Orthorhombic Sr2CrFeO5 from first principles

The starting structure is that of Sr2Fe2O5 (C2/m), with the Fe on one of its sites replaced by Cr.

VASP relaxed the atoms and the lattice in PBE+U, with PBE PAW potentials (O, Cr_pv, Fe_pv, Sr_sv), a 520 eV cutoff, Gaussian smearing of 0.05 eV, U = 3.7 eV on Cr d, U = 5.3 eV on Fe d and 6×6×6 k-points along the computed cell's own vectors. r2SCAN was run once at that geometry, with no U, from the same starting spins. Its potential for Cr has the 3p shell in the core. The spins are collinear and spin–orbit coupling is left out, so no moment has an orbital part. An atom's moment is the part within a sphere round it, so the atoms' moments needn't add up to the cell's. In a test, such moments on V to Ni lay typically 0.2 to 0.4 μB from measured ordered moments. In a test, a search of spin orders like the one below ended with antiparallel spins for three in four known antiferromagnets, and with parallel ones for seven in eight ferromagnets.

Computing times, on virtual CPUs of a shared server
Method | k-points | Work | Runs | Total CPU time
PBE+U (VASP) | 6×6×6 | 1 cell of 18 atoms, relaxed | 9 | 9.9 h
r2SCAN (VASP) | 6×6×6 | 1 cell of 18 atoms, fixed geometry | 1 | 4.7 h
A total includes any relaxation, mostly from another method's geometry, and further runs for band edges, spin states, other properties or references, whose cells and meshes can differ.

The PBE+U formation energy is against the pure elements, each relaxed by the same method but with no U on Cr or Fe. It includes the fitted corrections of Wang et al. (2021) that the Materials Project uses: −0.687 eV for each O, −1.999 eV for each Cr and −2.256 eV for each Fe. In a test on known compounds, such values lay typically 0.05 eV per atom from measured enthalpies, and over 0.18 in one case of ten. It doesn't show whether the crystal is stable against other compounds.

The crystal is orthorhombic (Fmm2). Its 18-atom cell in extended XYZ format, in Å:
18
Lattice="3.9309 -8.1162 -0.0236 3.9309 8.1162 -0.0236 -3.9069 0 4.0252" pbc="T T T"
O 3.931 4.056 -0.024
O 1.977 -4.146 1.989
O 1.977 4.133 1.989
O 3.931 -4.06 -0.024
O 3.82 1.831 1.978
O 0.138 -1.79 2
O 0.135 1.831 2
O 3.816 -1.79 1.978
O -1.946 0.009 3.333
O 5.9 0.009 0.645
Cr -0.519 0.004 2.004
Cr 4.474 0.004 1.974
Fe 3.943 4.01 1.977
Fe 0.012 4.01 2.001
Sr 1.989 2.341 3.906
Sr 1.966 -2.339 0.075
Sr 1.966 2.341 0.072
Sr 1.989 -2.339 3.903

Spin moments in μB, in the same order of atoms:
PBE+U: 0.00 0.00 0.00 0.00 0.06 0.04 −0.06 −0.04 0.00 0.00 2.84 −2.84 4.19 −4.19 0.00 0.00 0.00 0.00
r2SCAN: 0.00 0.00 0.00 0.00 0.06 0.07 −0.06 −0.07 0.00 0.00 2.71 −2.71 3.97 −3.97 0.00 0.00 0.00 0.00

Property | Method and value
Net spin moment of the 18-atom cell | PBE+U gives 0.00 μB, r2SCAN gives 0.00 μB
Formation energy | PBE+U gives −2.470 eV/atom
Volume | PBE+U gives 14.19 Å³ per atom

In PBE+U the state given has antiparallel spins that cancel, and a gap at the computed k-points. Its spins started with sizes of 4 μB on Cr and 5 μB on Fe. The crystal was first relaxed from a start with parallel spins, and two other patterns of signs were then tried at that geometry. The lower lay 111 meV per atom of Cr or Fe below the first state, so it was relaxed in its turn and is the one given. The first had parallel spins, with a net moment of 16.00 μB for this cell. An order that wasn't tried may lie lower. The relaxation kept the symmetry of the atoms and their starting spins. Any distortions of under 0.02 Å were then averaged out. The crystal started in the space group C2/m and ended in Fmm2. That change may belong to this one state at 0 K, and need not be seen in a sample.